Relaxed structures: Cu2SiSeTe2

Films of Cu2SiSeTe2 with (010) faces were cut to different thicknesses. Each has the bulk's composition, and bare surfaces. Indices refer to the conventional cell of the ordered crystal (Cmc21). The in-plane lattice was held at the bulk's, and all atoms relaxed.

The (010) surface of Cu2SiSeTe2 (Cmc21), 3.5 Å film, relaxed in r2SCAN (VASP):
12
Lattice="6.693 0 0 0 12.3279 0 0 0 14.3207" pbc="T T F"
Te 0.949 2.088 6.163
Te 0.949 10.24 6.163
Si 6.483 0 6.744
Se 1.047 6.164 6.856
Cu 3.246 2.034 7.171
Cu 6.593 4.13 7.15
Cu 6.593 8.198 7.15
Cu 3.246 10.294 7.171
Se 4.394 0 7.464
Si 3.137 6.164 7.577
Te 4.295 4.076 8.157
Te 4.295 8.251 8.157

The (010) surface of Cu2SiSeTe2 (Cmc21), 3.5 Å film, relaxed in PBEsol (VASP):
12
Lattice="6.6479 0 0 0 12.2467 0 0 0 14.3207" pbc="T T F"
Te 0.954 2.087 6.156
Te 0.954 10.16 6.156
Si 6.438 0 6.755
Se 1.02 6.123 6.818
Cu 6.547 4.103 7.14
Cu 6.547 8.144 7.14
Cu 3.223 2.02 7.181
Cu 3.223 10.226 7.181
Se 4.344 0 7.503
Si 3.114 6.123 7.566
Te 4.278 4.036 8.164
Te 4.278 8.21 8.164

The (010) surface of Cu2SiSeTe2 (Cmc21), 7.0 Å film, relaxed in r2SCAN (VASP):
24
Lattice="6.693 0 0 0 12.3279 0 0 0 17.8054" pbc="T T F"
Se 4.369 0 6.848
Se 1.022 6.164 6.854
Te 0.972 2.05 7.182
Te 4.317 4.113 7.182
Te 4.317 8.215 7.182
Te 0.972 10.277 7.182
Si 6.34 0 7.912
Si 2.995 6.164 7.917
Cu 3.308 1.762 8.219
Cu 6.653 4.397 8.219
Cu 6.653 7.931 8.219
Cu 3.308 10.566 8.219
Cu 6.655 1.762 9.586
Cu 3.307 4.397 9.587
Cu 3.307 7.931 9.587
Cu 6.655 10.566 9.586
Si 2.994 0 9.894
Si 6.342 6.164 9.888
Te 4.319 2.05 10.623
Te 0.97 4.113 10.623
Te 0.97 8.215 10.623
Te 4.319 10.277 10.623
Se 1.022 0 10.958
Se 4.369 6.164 10.951

The (010) surface of Cu2SiSeTe2 (Cmc21), 7.0 Å film, relaxed in PBEsol (VASP):
24
Lattice="6.6479 0 0 0 12.2467 0 0 0 17.8054" pbc="T T F"
Se 4.349 0 6.971
Se 1.025 6.123 6.972
Te 0.956 2.013 7.177
Te 4.279 4.111 7.177
Te 4.279 8.136 7.177
Te 0.956 10.234 7.177
Si 6.297 0 8.145
Si 2.973 6.123 8.146
Cu 3.29 1.873 8.185
Cu 6.614 4.25 8.185
Cu 6.614 7.997 8.185
Cu 3.29 10.374 8.185
Cu 6.614 1.873 9.62
Cu 3.29 4.25 9.62
Cu 3.29 7.997 9.62
Cu 6.614 10.374 9.62
Si 2.973 0 9.66
Si 6.297 6.123 9.66
Te 4.28 2.013 10.628
Te 0.955 4.111 10.628
Te 0.955 8.136 10.628
Te 4.28 10.234 10.628
Se 1.025 0 10.834
Se 4.349 6.123 10.834

The (010) surface of Cu2SiSeTe2 (Cmc21), 10.5 Å film, relaxed in r2SCAN (VASP):
36
Lattice="6.693 0 0 0 12.3279 0 0 0 21.2902" pbc="T T F"
Se 0.925 6.164 6.945
Te 1.157 2.028 7.001
Te 1.157 10.3 7.001
Te 4.259 4.124 7.229
Te 4.259 8.204 7.229
Se 4.602 0 7.445
Cu 6.682 4.158 7.845
Cu 6.682 8.17 7.845
Si 2.928 6.164 7.903
Si 0.121 0 7.987
Cu 3.329 1.963 8.349
Cu 3.329 10.364 8.349
Si 3.092 0 9.683
Cu 3.225 4.302 9.668
Cu 3.225 8.026 9.668
Se 0.757 0 10.287
Te 0.689 4.112 10.325
Te 0.689 8.215 10.325
Te 4.035 2.052 10.965
Se 4.103 6.164 11.003
Te 4.035 10.276 10.965
Cu 6.571 1.862 11.622
Si 6.438 6.164 11.607
Cu 6.571 10.466 11.622
Cu 6.676 4.2 12.942
Cu 6.676 8.127 12.942
Si 3.468 6.164 13.303
Si 6.274 0 13.387
Cu 3.336 2.006 13.445
Cu 3.336 10.322 13.445
Se 1.256 6.164 13.846
Te 0.913 2.04 14.061
Te 0.913 10.288 14.061
Se 4.272 0 14.345
Te 4.504 4.136 14.289
Te 4.504 8.192 14.289

The (010) surface of Cu2SiSeTe2 (Cmc21), 10.5 Å film, relaxed in PBEsol (VASP):
36
Lattice="6.6479 0 0 0 12.2467 0 0 0 21.2902" pbc="T T F"
Se 0.897 6.123 6.975
Te 1.156 2.035 7.068
Te 1.156 10.212 7.068
Te 4.199 4.094 7.228
Te 4.199 8.153 7.228
Se 4.556 0 7.486
Cu 6.594 4.15 7.857
Cu 6.594 8.097 7.857
Si 2.878 6.123 8.02
Si 0.129 0 8.056
Cu 3.325 1.966 8.39
Cu 3.325 10.281 8.39
Si 3.102 0 9.694
Cu 3.232 4.245 9.69
Cu 3.232 8.002 9.69
Te 0.708 4.064 10.289
Te 0.708 8.182 10.289
Se 0.776 0 10.355
Se 4.1 6.123 10.936
Te 4.032 2.059 11.001
Te 4.032 10.188 11.001
Cu 6.556 1.878 11.6
Si 6.426 6.123 11.597
Cu 6.556 10.368 11.6
Cu 0.001 4.158 12.9
Cu 0.001 8.089 12.9
Si 3.453 6.123 13.235
Si 6.202 0 13.27
Cu 3.27 1.973 13.433
Cu 3.27 10.274 13.433
Se 1.232 6.123 13.805
Te 0.875 2.03 14.062
Te 0.875 10.217 14.062
Te 4.48 4.088 14.223
Te 4.48 8.158 14.223
Se 4.221 0 14.316
